Relaxed structures: In2YAlN4

The Y and In atoms of In2YAlN4 were arranged in different patterns on the sites that they share. All patterns used one cell of 16 atoms with 6 of these sites, and the atoms and the lattice relaxed.

In2YAlN4 (C2), relaxed in r2SCAN (VASP):
{"group": "C2", "cell": {"a": 6.919, "b": 9.832, "c": 4.892, "beta": 135.0}, "sites": [["Al", "2a", 0, 0, 0], ["In", "2a", 0, 0.5, 0], ["In", "2b", 0, 0.25, 0.5], ["N", "4c", 0.2187, 0.1124, 0.4506], ["N", "4c", 0.2319, 0.8876, 0.0132], ["Y", "2b", 0, 0.75, 0.5]]}

In2YAlN4 (started in C2), relaxed in PBEsol (VASP) (doubtful: it relaxed to a cell whose proportions differ from the given one's by over 8%):
{"group": "I-4", "cell": {"a": 4.873, "c": 9.82}, "sites": [["Al", "2b", 0, 0, 0.5], ["In", "2a", 0, 0, 0], ["In", "2c", 0, 0.5, 0.25], ["N", "8g", 0.2202, 0.7678, 0.3871], ["Y", "2d", 0, 0.5, 0.75]]}

In2YAlN4 (started in C2), relaxed in LDA (CP2K):
{"group": "I-4", "cell": {"a": 4.836, "c": 9.765}, "sites": [["Al", "2a", 0, 0, 0], ["In", "2b", 0, 0, 0.5], ["In", "2c", 0, 0.5, 0.25], ["N", "8g", 0.2201, 0.7688, 0.1129], ["Y", "2d", 0, 0.5, 0.75]]}

In2YAlN4 (Fmm2), relaxed in r2SCAN (VASP):
{"group": "Fmm2", "cell": {"a": 7.083, "b": 7.083, "c": 9.342}, "sites": [["Al", "4a", 0, 0, 0.994], ["In", "8b", 0.25, 0.25, 0.244], ["N", "8c", 0, 0.2206, 0.8773], ["N", "8d", 0.2206, 0, 0.1106], ["Y", "4a", 0, 0, 0.494]]}

In2YAlN4 (started in Fmm2), relaxed in PBEsol (VASP) (doubtful: it relaxed to a cell whose proportions differ from the given one's by over 8%):
{"group": "I-42m", "cell": {"a": 4.993, "c": 9.317}, "sites": [["Al", "2a", 0, 0, 0], ["In", "4d", 0, 0.5, 0.25], ["N", "8i", 0.222, 0.222, 0.1167], ["Y", "2b", 0, 0, 0.5]]}

In2YAlN4 (started in Fmm2), relaxed in LDA (CP2K):
{"group": "I-42m", "cell": {"a": 4.959, "c": 9.249}, "sites": [["Al", "2a", 0, 0, 0], ["In", "4d", 0, 0.5, 0.25], ["N", "8i", 0.2219, 0.2219, 0.1162], ["Y", "2b", 0, 0, 0.5]]}

In2YAlN4 (Ama2), relaxed in PBEsol (VASP) (doubtful: it relaxed to a cell whose proportions differ from the given one's by over 8%):
{"group": "Ama2", "cell": {"a": 6.935, "b": 6.901, "c": 9.77}, "sites": [["Al", "4b", 0.25, 0.2574, 0.744], ["In", "4a", 0, 0, 0.9942], ["In", "4b", 0.25, 0.2491, 0.2434], ["N", "4b", 0.25, 0.026, 0.8582], ["N", "4b", 0.25, 0.4798, 0.8566], ["N", "8c", 0.0241, 0.2547, 0.6311], ["Y", "4a", 0, 0, 0.4934]]}

In2YAlN4 (Ama2), relaxed in LDA (CP2K):
{"group": "Ama2", "cell": {"a": 6.886, "b": 6.845, "c": 9.712}, "sites": [["Al", "4b", 0.25, 0.2574, 0.7441], ["In", "4a", 0, 0, 0.9941], ["In", "4b", 0.25, 0.2496, 0.2432], ["N", "4b", 0.25, 0.0265, 0.8582], ["N", "4b", 0.25, 0.4794, 0.8566], ["N", "8c", 0.0247, 0.2543, 0.6312], ["Y", "4a", 0, 0, 0.4933]]}

In2YAlN4 (P1), relaxed in PBEsol (VASP) (doubtful: it relaxed to a cell whose proportions differ from the given one's by over 8%):
16
Lattice="-2.4553 -2.4631 4.8338 2.4555 2.441 4.8231 -4.924 4.9171 -0.0111" pbc="T T T"
Al -4.933 4.897 0.039
Y -0.081 2.464 2.414
In -2.499 4.895 2.393
N -3.557 3.505 3.642
N -1.403 1.275 3.731
Al -2.508 2.403 4.774
Y -4.927 4.832 4.806
In -0.048 4.893 4.823
N -3.65 1.369 5.889
N -1.38 3.501 5.909
N -6.301 3.526 5.971
N -3.586 6.219 5.955
In -0.038 2.403 7.248
In -2.473 4.846 7.222
N -3.84 3.762 8.542
N -1.121 1.078 8.601

In2YAlN4 (P1), relaxed in LDA (CP2K):
16
Lattice="-2.4383 -2.4468 4.8038 2.4378 2.4216 4.7911 -4.8885 4.8807 -0.0124" pbc="T T T"
Al -4.897 4.861 0.036
Y -0.082 2.446 2.398
In -2.482 4.862 2.379
N -3.531 3.478 3.623
N -1.394 1.266 3.707
Al -2.49 2.384 4.743
Y -4.894 4.796 4.774
In -0.046 4.852 4.791
N -1.372 -1.381 5.942
N -3.621 1.358 5.851
N -1.371 3.472 5.869
N -3.559 6.17 5.909
In -0.037 2.379 7.197
In -2.457 4.808 7.174
N -1.112 1.061 8.544
N -3.811 3.733 8.49
